ScVN2O (Cm)

ScVN2O was modelled from GaVN2O (Cm; itself made from Si2N2O by substitution) by replacing Ga by Sc.

We optimised the atoms and lattice with plane-wave PBE in VASP, keeping the symmetry. We then ran the hybrid HSE06 (VASP) and r2SCAN (GPAW) on the result. For comparison we relaxed it with the machine-learned potential MACE-MPA-0+D3(BJ).

Computing times, on virtual CPUs of a shared server
Method | k-points | One run
PBE (VASP) | 5×5×5 | not given
r2SCAN (GPAW) | 5×5×5 | 18 min on 8 CPUs
HSE06 (VASP) | 3×3×3 | not given
MACE-MPA-0+D3(BJ) | n/a | under 1 s on 1 CPU
One run is the wall time to compute the 10-atom cell from scratch, at fixed geometry with those k-points, plus any analysis of its bands, orbitals and charges, which differs between methods.

The cell's proportions changed by 24% as it relaxed. The HSE06 k-mesh misses a band edge, which was reached by a step of 0.14 eV along the PBE bands. In PBE, the conduction edge lies off the points of symmetry and was only roughly located, which at times puts the electron mass 10% or more off.

Monoclinic, Cm (No. 8), with a = 5.735 Å, b = 10.448 Å, c = 5.506 Å, β = 101.0°
N 4b (0.120, 0.2027, 0.428), 4b (0.464, 0.2526, 0.893)
O 2a (0.194, 0, 0.787), 2a (0.702, 0, 0.220)
V 4b (0.188, 0.1702, 0.734)
Sc 4b (0.280, 0.3260, 0.198)

Sc has 4 N at 2.13 to 2.37 and 1 O at 1.88 Å; V has 3 N at 1.69 to 1.87 and 1 O at 1.80 Å.

Property | Method and value
Band gap (eV) | PBE gives 1.52, HSE06 gives 2.64, r2SCAN gives 1.79
Formation energy (eV/atom) | PBE gives −1.640
Volume per atom (Å³) | PBE gives 16.20, MACE-MPA-0+D3(BJ) gives 15.08
Bulk modulus (GPa) | MACE-MPA-0+D3(BJ) gives 27
Harmonic-mean electron mass (m_e) | PBE gives 1.854
Harmonic-mean hole mass (m_e) | PBE gives 2.36
Highest TO phonon at Γ (cm⁻¹) | PBE gives 946, MACE-MPA-0+D3(BJ) gives 886

In PBE the gap is indirect; the valence edge is mainly N p; the conduction edge is mainly V d.

At 0 K, PBE finds no imaginary vibration at the zone centre.